Relaxed structures: Sc7CoBr12

The amount of Se in Sc7CoBr12 was varied, by putting it in place of one Br atom (site 1 of 2) in cells of 40 and 20 atoms. In each cell the atoms and the lattice relaxed.

Sc7CoBr12 (R-3), relaxed in r2SCAN:
{"group": "R-3", "cell": {"a": 13.909, "c": 9.668}, "sites": [["Br", "18f", 0.0217, 0.4349, 0.6577], ["Br", "18f", 0.0494, 0.8761, 0.3371], ["Co", "3a", 0, 0, 0], ["Sc", "3b", 0, 0, 0.5], ["Sc", "18f", 0.0436, 0.884, 0.861]]}

Sc7CoBr12 (R-3), relaxed in PBEsol:
{"group": "R-3", "cell": {"a": 13.709, "c": 9.516}, "sites": [["Br", "18f", 0.0205, 0.4334, 0.6578], ["Br", "18f", 0.0494, 0.8745, 0.3369], ["Co", "3a", 0, 0, 0], ["Sc", "3b", 0, 0, 0.5], ["Sc", "18f", 0.0442, 0.8831, 0.8589]]}

Sc7CoBr12 (R-3), relaxed in HSE06:
{"group": "R-3", "cell": {"a": 13.971, "c": 9.701}, "sites": [["Br", "18f", 0.0223, 0.436, 0.6554], ["Br", "18f", 0.0492, 0.8774, 0.3385], ["Co", "3a", 0, 0, 0], ["Sc", "3b", 0, 0, 0.5], ["Sc", "18f", 0.0429, 0.8851, 0.8627]]}

Sc7CoBr12 (R-3), relaxed in HSE12:
{"group": "R-3", "cell": {"a": 13.94, "c": 9.69}, "sites": [["Br", "18f", 0.0217, 0.4355, 0.655], ["Br", "18f", 0.0493, 0.8772, 0.339], ["Co", "3a", 0, 0, 0], ["Sc", "3b", 0, 0, 0.5], ["Sc", "18f", 0.0429, 0.8851, 0.8628]]}

Se substituting for Br (site 1 of 2) in Sc7CoBr12 (R-3), 4.17% Se, spin-polarized, relaxed in r2SCAN:
40
Lattice="6.9154 -4.0795 6.4043 -6.9328 -4.0101 6.4667 0.0688 -8.029 -6.3974" pbc="T T T"
Br 1.593 -9.532 -3.174
Br -2.026 -8.625 -3.193
Br 0.557 -5.956 -3.145
Sc 0.02 -8.056 -1.59
Br -0.472 -10.162 -0.047
Br 2.081 -7.464 -0.019
Br -1.524 -6.561 -0.037
Co -6.846 -12.037 0.077
Br 3.238 -11.122 0.069
Br 1.059 -3.754 0.086
Se -4.147 -9.274 0.181
Sc -4.905 -11.447 1.365
Sc 5.556 -10.657 1.355
Sc -0.499 -1.957 1.36
Sc -1.99 -8.635 1.844
Sc 1.4 -9.457 1.877
Sc 0.482 -6.154 1.879
Br 3.78 -9.032 3.13
Br -1.064 -4.31 3.135
Br -2.69 -10.89 3.215
Co -0.012 -8.073 3.221
Br 1.083 -11.811 3.303
Br 2.712 -5.279 3.303
Br -3.789 -7.088 3.351
Sc -0.495 -9.99 4.573
Sc 1.904 -7.544 4.558
Sc -1.42 -6.684 4.569
Sc -5.444 -5.425 5.12
Sc 5.058 -4.569 5.097
Sc 0.734 -14.065 5.191
Br 4.235 -6.843 6.332
Br -1.032 -12.349 6.379
Br -3.138 -5.052 6.423
Br 1.556 -9.556 6.485
Br -2.045 -8.67 6.506
Br 0.525 -5.987 6.483
Sc 0.02 -8.062 8.067
Br 2.096 -7.493 9.633
Br -0.508 -10.153 9.664
Br -1.503 -6.577 9.675

Se substituting for Br (site 1 of 2) in Sc7CoBr12 (R-3), 4.17% Se, spin-polarized, relaxed in PBEsol:
40
Lattice="6.8225 -3.9982 6.3222 -6.8233 -3.941 6.3592 0.05 -7.8954 -6.3131" pbc="T T T"
Br 1.572 -9.392 -3.11
Br -2.027 -8.476 -3.139
Br 0.553 -5.827 -3.085
Sc 0.012 -7.915 -1.57
Br -0.485 -10.012 -0.034
Br 2.07 -7.33 -0.008
Br -1.524 -6.424 -0.025
Co -6.756 -11.832 0.056
Br 3.157 -10.924 0.082
Se -4.093 -9.094 0.149
Br 1.049 -3.711 0.09
Sc -4.822 -11.247 1.372
Sc 5.476 -10.469 1.355
Sc -0.487 -1.915 1.356
Sc 1.403 -9.31 1.822
Sc -1.996 -8.498 1.779
Sc 0.476 -6.02 1.828
Br 3.741 -8.864 3.088
Br -1.057 -4.22 3.096
Br 1.083 -11.614 3.242
Br -2.65 -10.715 3.163
Co -0.006 -7.93 3.169
Br 2.679 -5.162 3.243
Br -3.741 -6.97 3.282
Sc -0.479 -9.837 4.519
Sc 1.913 -7.396 4.514
Sc -1.415 -6.547 4.519
Sc -5.37 -5.329 5.022
Sc 4.959 -4.489 4.992
Sc 0.693 -13.841 5.087
Br 4.164 -6.737 6.247
Br -1.034 -12.113 6.265
Br -3.067 -4.965 6.316
Br 1.556 -9.415 6.37
Br -2.033 -8.519 6.385
Br 0.535 -5.85 6.367
Sc 0.03 -7.921 7.938
Br -0.503 -9.99 9.5
Br 2.091 -7.356 9.481
Br -1.482 -6.432 9.506

Se substituting for Br (site 1 of 2) in Sc7CoBr12 (R-3), 8.33% Se, spin-polarized, relaxed in r2SCAN:
20
Lattice="6.8649 3.9473 3.145 -6.9772 4.0684 3.2361 0.0493 -8.0422 3.2237" pbc="T T T"
Sc -0.475 -1.873 1.296
Sc 1.996 0.61 1.341
Sc -1.451 1.447 1.341
Br -1.063 -4.304 3.119
Br 4.179 1.156 3.139
Br 1.524 -1.494 3.223
Br -2.081 -0.599 3.195
Br -3.193 3.022 3.164
Br 0.483 2.084 3.266
Sc -0.036 -0.014 4.801
Br -0.549 -2.119 6.348
Br 2.022 0.558 6.389
Br -1.558 1.48 6.39
Br 0.946 4.291 6.449
Br 3.12 -3.108 6.468
Se -4.234 -1.234 6.547
Sc 1.379 -1.461 8.242
Sc -2.111 -0.593 8.175
Sc 0.517 1.908 8.362
Co -0.079 -0.034 9.595

Se substituting for Br (site 1 of 2) in Sc7CoBr12 (R-3), 8.33% Se, spin-polarized, relaxed in PBEsol:
20
Lattice="6.774 3.8871 3.1116 -6.8759 4.0033 3.1862 0.0504 -7.9013 3.1625" pbc="T T T"
Sc -0.475 -1.859 1.303
Sc 1.971 0.605 1.34
Sc -1.446 1.434 1.349
Br -1.058 -4.211 3.055
Br 4.122 1.122 3.098
Br -3.129 2.979 3.121
Co 6.758 3.879 3.105
Br 1.519 -1.49 3.175
Br -2.072 -0.588 3.156
Br 0.492 2.082 3.213
Sc -0.028 -0.007 4.727
Br -0.547 -2.098 6.257
Br 2.027 0.564 6.289
Br -1.537 1.49 6.294
Br 3.068 -3.045 6.368
Se -4.168 -1.174 6.429
Br 0.955 4.212 6.367
Sc -2.075 -0.576 8.035
Sc 1.387 -1.433 8.095
Sc 0.521 1.897 8.211

Se substituting for Br (site 1 of 2) in Sc7CoBr12 (R-3), 8.33% Se, spin-polarized, relaxed in HSE06:
20
Lattice="6.877 3.9589 3.1392 -7.0087 4.0979 3.2501 0.0549 -8.0987 3.2469" pbc="T T T"
Sc -0.476 -1.867 1.29
Sc 1.993 0.608 1.338
Sc -1.456 1.455 1.341
Br -1.05 -4.354 3.12
Br 4.185 1.165 3.13
Br -3.212 3.035 3.148
Br 1.514 -1.486 3.237
Br -2.076 -0.6 3.213
Br 0.474 2.073 3.293
Sc -0.043 -0.02 4.817
Br -0.553 -2.124 6.349
Br 2.004 0.544 6.406
Br -1.561 1.458 6.405
Br 3.125 -3.138 6.51
Br 0.919 4.327 6.477
Se -4.25 -1.263 6.596
Sc -2.121 -0.609 8.211
Sc 1.364 -1.485 8.272
Sc 0.507 1.888 8.404
Co -0.095 -0.047 9.624

Se substituting for Br (site 1 of 2) in Sc7CoBr12 (R-3), 8.33% Se, spin-polarized, relaxed in HSE12:
20
Lattice="6.8795 3.9581 3.1351 -7.0108 4.0951 3.2474 0.0534 -8.0888 3.2355" pbc="T T T"
Sc -0.481 -1.878 1.292
Sc 2 0.611 1.335
Sc -1.461 1.459 1.343
Br -1.051 -4.337 3.108
Br 4.181 1.159 3.126
Br -3.212 3.033 3.145
Br 1.512 -1.483 3.231
Br -2.076 -0.598 3.21
Br 0.475 2.075 3.29
Sc -0.043 -0.017 4.81
Br -0.554 -2.121 6.333
Br 2.005 0.548 6.391
Br -1.559 1.463 6.393
Br 3.123 -3.128 6.495
Br 0.92 4.316 6.471
Se -4.249 -1.251 6.581
Sc -2.128 -0.606 8.195
Sc 1.367 -1.486 8.253
Sc 0.513 1.908 8.384
Co -0.098 -0.04 9.604
